Relaxed structures: NbCrMo2C2N2

A uniaxial stress strained NbCrMo2C2N2 along [11-20]. Positive strain is tensile. Indices refer to the conventional cell of the ordered crystal (P-3m1). The atoms and the rest of the lattice relaxed, so that the only stress is the imposed one.

NbCrMo2C2N2 (P-3m1), -1.5% uniaxial strain along [11-20], relaxed in r2SCAN (VASP):
{"group": "C2/m", "cell": {"a": 4.992, "b": 2.827, "c": 22.477, "beta": 90.01}, "sites": [["C", "4i", 0.1692, 0.5, 0.3033], ["C", "4i", 0.1696, 0.5, 0.826], ["Cr", "4i", 0.0025, 0, 0.8803], ["Mo", "2a", 0, 0, 0], ["Mo", "2c", 0, 0, 0.5], ["Mo", "4i", 0.0012, 0, 0.7588], ["N", "4i", 0.1688, 0.5, 0.9368], ["N", "4i", 0.169, 0.5, 0.4367], ["Nb", "4i", 0.0007, 0, 0.3711]]}

NbCrMo2C2N2 (P-3m1), -1.5% uniaxial strain along [11-20], relaxed in PBEsol (VASP):
{"group": "C2/m", "cell": {"a": 4.95, "b": 2.803, "c": 22.369, "beta": 90.01}, "sites": [["C", "4i", 0.1692, 0.5, 0.3035], ["C", "4i", 0.1697, 0.5, 0.826], ["Cr", "4i", 0.0025, 0, 0.8805], ["Mo", "2a", 0, 0, 0], ["Mo", "2c", 0, 0, 0.5], ["Mo", "4i", 0.001, 0, 0.759], ["N", "4i", 0.1688, 0.5, 0.9365], ["N", "4i", 0.1691, 0.5, 0.4367], ["Nb", "4i", 0.0006, 0, 0.3713]]}

NbCrMo2C2N2 (P-3m1), +1.5% uniaxial strain along [11-20], relaxed in r2SCAN (VASP):
{"group": "C2/m", "cell": {"a": 4.95, "b": 2.913, "c": 22.35, "beta": 90.01}, "sites": [["C", "4i", 0.1638, 0.5, 0.1743], ["C", "4i", 0.1644, 0.5, 0.6966], ["Cr", "4i", 0.0024, 0, 0.8802], ["Mo", "2a", 0, 0, 0], ["Mo", "2c", 0, 0, 0.5], ["Mo", "4i", 0.001, 0, 0.7588], ["N", "4i", 0.1646, 0.5, 0.5633], ["N", "4i", 0.1647, 0.5, 0.0629], ["Nb", "4i", 0.0006, 0, 0.3711]]}

NbCrMo2C2N2 (P-3m1), +1.5% uniaxial strain along [11-20], relaxed in PBEsol (VASP):
{"group": "C2/m", "cell": {"a": 4.908, "b": 2.888, "c": 22.244, "beta": 90.01}, "sites": [["C", "4i", 0.1637, 0.5, 0.1743], ["C", "4i", 0.1643, 0.5, 0.6964], ["Cr", "4i", 0.0023, 0, 0.8805], ["Mo", "2a", 0, 0, 0], ["Mo", "2c", 0, 0, 0.5], ["Mo", "4i", 0.0009, 0, 0.7589], ["N", "4i", 0.1645, 0.5, 0.5633], ["N", "4i", 0.1647, 0.5, 0.0633], ["Nb", "4i", 0.0005, 0, 0.3712]]}

NbCrMo2C2N2 (P-3m1), +3% uniaxial strain along [11-20], relaxed in r2SCAN (VASP):
{"group": "C2/m", "cell": {"a": 4.931, "b": 2.956, "c": 22.29, "beta": 90.03}, "sites": [["C", "4i", 0.1612, 0.5, 0.1744], ["C", "4i", 0.1626, 0.5, 0.6966], ["Cr", "4i", 0.0046, 0, 0.8802], ["Mo", "2a", 0, 0, 0], ["Mo", "2c", 0, 0, 0.5], ["Mo", "4i", 0.0018, 0, 0.7588], ["N", "4i", 0.1628, 0.5, 0.5633], ["N", "4i", 0.1629, 0.5, 0.0628], ["Nb", "4i", 0.001, 0, 0.3711]]}

NbCrMo2C2N2 (P-3m1), +3% uniaxial strain along [11-20], relaxed in PBEsol (VASP):
{"group": "C2/m", "cell": {"a": 4.888, "b": 2.931, "c": 22.182, "beta": 90.03}, "sites": [["C", "4i", 0.1611, 0.5, 0.1744], ["C", "4i", 0.1621, 0.5, 0.6963], ["Cr", "4i", 0.0044, 0, 0.8804], ["Mo", "2a", 0, 0, 0], ["Mo", "2c", 0, 0, 0.5], ["Mo", "4i", 0.0015, 0, 0.7589], ["N", "4i", 0.1626, 0.5, 0.5633], ["N", "4i", 0.1629, 0.5, 0.0632], ["Nb", "4i", 0.0006, 0, 0.3713]]}

NbCrMo2C2N2 (P-3m1), +3% uniaxial strain along [11-20], other dimensions held, relaxed in r2SCAN (VASP):
{"group": "C2/m", "cell": {"a": 4.97, "b": 2.956, "c": 22.411, "beta": 90.0}, "sites": [["C", "4i", 0.1624, 0.5, 0.3256], ["C", "4i", 0.1636, 0.5, 0.8034], ["Cr", "4i", 0.0039, 0, 0.6199], ["Mo", "2a", 0, 0, 0], ["Mo", "2c", 0, 0, 0.5], ["Mo", "4i", 0.0016, 0, 0.7412], ["N", "4i", 0.1638, 0.5, 0.9367], ["N", "4i", 0.1638, 0.5, 0.4373], ["Nb", "4i", 0.0009, 0, 0.1289]]}

NbCrMo2C2N2 (P-3m1), +3% uniaxial strain along [11-20], other dimensions held, relaxed in PBEsol (VASP):
{"group": "C2/m", "cell": {"a": 4.929, "b": 2.931, "c": 22.304, "beta": 90.0}, "sites": [["C", "4i", 0.1623, 0.5, 0.3255], ["C", "4i", 0.1634, 0.5, 0.8037], ["Cr", "4i", 0.0037, 0, 0.6197], ["Mo", "2a", 0, 0, 0], ["Mo", "2c", 0, 0, 0.5], ["Mo", "4i", 0.0013, 0, 0.7412], ["N", "4i", 0.1636, 0.5, 0.9367], ["N", "4i", 0.1638, 0.5, 0.4369], ["Nb", "4i", 0.0006, 0, 0.1287]]}
